Relaxed structures: Mo2Se3Te

Biaxial strain was applied to Mo2Se3Te in the (0001) plane. Positive strain is tensile. The atoms and the rest of the lattice relaxed, so that the only stress is the imposed one.

Mo2Se3Te (P3m1), relaxed in PBE+D3(BJ) (VASP):
{"group": "P3m1", "cell": {"a": 3.331, "c": 12.963}, "sites": [["Mo", "1a", 0, 0, 0.7461], ["Mo", "1c", "2/3", "1/3", 0.2607], ["Se", "1a", 0, 0, 0.3872], ["Se", "1c", "2/3", "1/3", 0.6181], ["Se", "1c", "2/3", "1/3", 0.8738], ["Te", "1a", 0, 0, 0.1141]]}

Mo2Se3Te (P3m1), -2.4% biaxial strain in the (0001) plane, relaxed in PBE+D3(BJ) (VASP):
{"group": "P3m1", "cell": {"a": 3.251, "c": 13.098}, "sites": [["Mo", "1a", 0, 0, 0.7461], ["Mo", "1c", "2/3", "1/3", 0.2607], ["Se", "1a", 0, 0, 0.3882], ["Se", "1c", "2/3", "1/3", 0.6173], ["Se", "1c", "2/3", "1/3", 0.8747], ["Te", "1a", 0, 0, 0.113]]}

Mo2Se3Te (P3m1), -1.2% biaxial strain in the (0001) plane, relaxed in PBE+D3(BJ) (VASP):
{"group": "P3m1", "cell": {"a": 3.291, "c": 13.029}, "sites": [["Mo", "1a", 0, 0, 0.7461], ["Mo", "1c", "2/3", "1/3", 0.2607], ["Se", "1a", 0, 0, 0.3877], ["Se", "1c", "2/3", "1/3", 0.6177], ["Se", "1c", "2/3", "1/3", 0.8742], ["Te", "1a", 0, 0, 0.1136]]}

Mo2Se3Te (P3m1), +1.2% biaxial strain in the (0001) plane, relaxed in PBE+D3(BJ) (VASP):
{"group": "P3m1", "cell": {"a": 3.371, "c": 12.898}, "sites": [["Mo", "1a", 0, 0, 0.7461], ["Mo", "1c", "2/3", "1/3", 0.2606], ["Se", "1a", 0, 0, 0.3867], ["Se", "1c", "2/3", "1/3", 0.6185], ["Se", "1c", "2/3", "1/3", 0.8734], ["Te", "1a", 0, 0, 0.1147]]}

Mo2Se3Te (P3m1), +2.4% biaxial strain in the (0001) plane, relaxed in PBE+D3(BJ) (VASP):
{"group": "P3m1", "cell": {"a": 3.411, "c": 12.834}, "sites": [["Mo", "1a", 0, 0, 0.7461], ["Mo", "1c", "2/3", "1/3", 0.2606], ["Se", "1a", 0, 0, 0.3862], ["Se", "1c", "2/3", "1/3", 0.6189], ["Se", "1c", "2/3", "1/3", 0.873], ["Te", "1a", 0, 0, 0.1152]]}

Mo2Se3Te (P3m1), +2.4% biaxial strain in the (0001) plane, other dimensions held, relaxed in PBE+D3(BJ) (VASP):
{"group": "P3m1", "cell": {"a": 3.411, "c": 12.963}, "sites": [["Mo", "1a", 0, 0, 0.7461], ["Mo", "1c", "2/3", "1/3", 0.2605], ["Se", "1a", 0, 0, 0.3851], ["Se", "1c", "2/3", "1/3", 0.62], ["Se", "1c", "2/3", "1/3", 0.872], ["Te", "1a", 0, 0, 0.1164]]}
